Relaxed structures from a DFT study of vanadium (V, which isn't a vacancy) on Ca's site in CaF2 (Fm-3m)

They can include metastable forms and reference structures, such as a clean host or a free molecule. Learned potentials proposed many of the starting structures, and made any amorphous part.

A periodic cell (Ca19F40V, charge -5, net moment 4 μB), relaxed in DD-RSH-CAM:
60
Lattice="-2.7192 5.4383 8.1575 8.1575 5.4383 2.7192 -8.1575 5.4383 -2.7192" pbc="T T T"
F -6.931 6.797 -1.399
F -4.069 6.851 -1.303
Ca -5.482 5.379 -0.134
Ca -2.722 2.743 -0.033
Ca 0.006 5.348 0.015
Ca -2.717 8.336 0.055
F -1.459 6.727 1.115
F -3.992 4.176 1.206
F 1.275 3.927 1.345
F -1.369 4.181 1.332
F -6.799 6.946 1.273
F -4.205 6.859 1.299
F 3.839 4.154 1.516
F -4.416 9.712 1.479
F 1.056 6.504 1.566
F 2.033 8.743 2.081
F -2.342 8.626 2.357
Ca -2.774 5.59 2.626
Ca -0.103 8.136 2.639
Ca -2.685 10.868 2.582
Ca -5.506 8.18 2.675
Ca -0.106 2.764 2.81
Ca 2.637 5.611 2.769
F -8.349 8.435 2.952
F -1.66 4.019 3.875
F 1.192 4.298 3.944
F -1.325 6.678 4.028
F 3.952 6.934 4.043
F -4.048 7.052 4.049
F -6.452 9.672 4.029
F 1.283 6.971 4.212
F -3.834 9.816 4.246
F -1.415 12.058 4.18
F 6.533 7.151 4.34
F -0.977 9.409 4.324
F 1.582 9.879 4.357
Ca -2.64 8.234 5.358
Ca -5.334 11.071 5.416
Ca -0.089 5.332 5.533
Ca 2.687 8.293 5.463
Ca 0.057 11.009 5.556
Ca -2.601 13.617 5.553
F 3.84 9.908 6.49
F 4.117 6.998 6.684
F -6.576 9.621 6.679
F -3.795 12.032 6.683
F -4.048 6.945 6.782
F 1.389 6.888 6.837
F -1.332 6.973 6.75
F -4.013 9.47 6.818
F 1.536 12.234 6.846
F -1.357 9.543 6.853
F 1.253 9.574 6.958
F -1.217 12.127 7.104
V -2.402 5.49 7.888
Ca 0.071 13.781 8.07
Ca 0.005 8.159 8.217
Ca 2.826 10.819 8.311
F 3.294 8.679 8.716
F 1.319 12.291 9.472

A periodic cell (Ca19F40V, charge -2, net moment 3 μB), relaxed in DD-RSH-CAM:
60
Lattice="-2.7192 5.4383 8.1575 8.1575 5.4383 2.7192 -8.1575 5.4383 -2.7192" pbc="T T T"
F -6.598 6.933 -1.196
Ca -5.429 5.438 -0.001
Ca -2.723 2.741 0.057
Ca -2.723 8.135 0.057
F -1.363 4.121 1.319
F 1.35 4.113 1.344
F -1.363 6.755 1.319
F 1.35 6.763 1.344
F -4.154 9.526 1.347
F -4.096 4.079 1.35
F 4.068 4.086 1.374
F -6.819 6.787 1.423
F -4.096 6.796 1.351
F 4.068 6.79 1.374
F -1.523 9.38 1.52
F 1.56 9.381 1.524
Ca 0.017 2.652 2.653
Ca 2.703 5.438 2.699
Ca -5.49 8.193 2.683
Ca 0.017 8.224 2.653
Ca -2.699 10.876 2.708
Ca -2.719 5.438 2.873
F -1.267 3.964 3.945
F -1.266 6.911 3.945
F -4.191 6.904 3.963
F 1.338 4.089 4.051
F 1.338 6.787 4.051
F 4.004 6.788 4.066
F -9.405 9.411 4.139
F -6.78 9.525 4.058
F -4.072 9.53 4.056
F -1.361 9.543 4.145
F 1.338 9.527 4.143
F -4.072 12.222 4.056
F -1.361 12.209 4.145
F 6.634 6.935 4.239
Ca -0.105 5.438 5.379
Ca -2.713 8.085 5.391
Ca 2.667 8.121 5.403
Ca -5.409 10.876 5.415
Ca -2.713 13.668 5.391
Ca -0.018 10.876 5.479
F 3.966 9.41 6.682
F 1.378 6.789 6.777
F -6.707 9.527 6.785
F -4.044 9.529 6.757
F -1.353 9.525 6.818
F 1.346 9.519 6.83
F -6.707 12.225 6.785
F -4.044 12.224 6.757
F -1.353 12.228 6.819
F 1.346 12.233 6.83
F -4.18 6.905 6.862
F -1.248 6.904 6.857
V -2.714 5.438 7.043
Ca -2.732 10.876 8.135
Ca 2.811 10.876 8.122
Ca 0.031 8.165 8.208
Ca 0.032 13.587 8.208
F 3.977 9.41 9.582
